Relaxed structures: HfSn2S5Se

Sheets with different numbers of layers were taken from layered HfSn2S5Se, stacked as in the bulk. Each sheet stands free in vacuum, and its atoms and in-plane lattice relaxed.

A sheet of HfSn2S5Se (Cm), 1 layer, relaxed in PBE+D3(BJ):
9
Lattice="9.7515 -0.0023 0 -0.6906 3.6067 0 0 0 16.0973" pbc="T T F"
S 0.693 2.002 6.476
S 6.917 3.194 6.534
S 4.181 0.801 6.583
Hf 9.058 3.604 7.839
Sn 6.284 1.203 8.082
Sn 2.804 2.406 8.058
S 2.036 0.39 9.44
S 4.877 2.803 9.54
Se 8.454 1.619 9.591

A sheet of HfSn2S5Se (Cm), 2 layers, relaxed in PBE+D3(BJ):
18
Lattice="9.7518 -0.0014 0 -0.6903 3.605 0 0 0 22.0045" pbc="T T F"
S 0.697 2.002 6.462
S 6.903 3.19 6.528
S 4.171 0.799 6.594
Hf 9.053 3.602 7.816
Sn 6.277 1.202 8.081
Sn 2.794 2.404 8.07
S 2.014 0.386 9.44
S 4.871 2.801 9.545
Se 8.455 1.619 9.566
S 4.18 0.8 12.445
S 6.973 3.204 12.419
S 0.736 2.01 12.466
Hf 6.298 1.206 13.798
Sn 0.046 0.009 13.941
Sn 2.84 2.412 13.973
S 8.365 1.602 15.348
S 2.118 0.406 15.425
Se 4.987 2.824 15.532
